LuScNi12P7 (P-6)

The starting structure is that of Lu2Fe12P7 (P-6), with Fe replaced by Ni, and the Lu on one of its sites replaced by Sc.

VASP relaxed the atoms and the lattice in PBE, with PBE PAW potentials (P, Sc_sv, Ni_pv, Lu_3), a 520 eV cutoff, Gaussian smearing of 0.1 eV and 4×4×7 k-points along the computed cell's own vectors. The spins are collinear and spin–orbit coupling is left out, so no moment has an orbital part. An atom's moment is the part within a sphere round it, so the atoms' moments needn't add up to the cell's.

Computing times, on virtual CPUs of a shared server
Method | k-points | Work | Runs | Total CPU time
PBE (VASP) | 4×4×7 | 1 cell of 21 atoms, relaxed | 5 | 4.7 h
A total includes any relaxation, mostly from another method's geometry, and further runs for band edges, spin states, other properties or references, whose cells and meshes can differ.

The PBE formation energy is against the pure elements, each relaxed by the same method, and has no fitted corrections. In a test on known compounds, such values lay typically 0.05 eV per atom from measured enthalpies, and over 0.18 in one case of ten. It doesn't show whether the crystal is stable against other compounds.

The crystal is hexagonal, P-6 (No. 174), with a = 8.985 Å, c = 3.624 Å. These and the sites are of the conventional cell, and the computed one has 21 atoms.

Element | Site | Position | Spin moment in PBE (μB)
P | 3j | 0.0748, 0.4490, 0 | 0.00
P | 3k | 0.2549, 0.2162, 1/2 | 0.00
P | 1e | 2/3, 1/3, 0 | 0.00
Sc | 1a | 0, 0, 0 | 0.00
Ni | 3j | 0.2918, 0.3945, 0 | 0.00
Ni | 3j | 0.3901, 0.1802, 0 | 0.00
Ni | 3k | 0.0482, 0.2814, 1/2 | 0.00
Ni | 3k | 0.5722, 0.1141, 1/2 | 0.00
Lu | 1d | 1/3, 2/3, 1/2 | 0.00

Net spin moment of the 21-atom cell: PBE gives 0.00 μB
Formation energy: PBE gives −0.769 eV/atom
Volume: PBE gives 12.06 Å³ per atom

In PBE the state given has no atom with a moment of 0.1 μB or more, and no gap or one of under 0.1 eV. Its spins started with sizes of 1.5 μB on Ni. The crystal was first relaxed from a start with parallel spins, and two other patterns of signs were then tried at that geometry. Both ended with much the same moments as the first. An order that wasn't tried may lie lower. The relaxation kept the symmetry of the atoms and their starting spins. Any distortions of under 0.02 Å were then averaged out.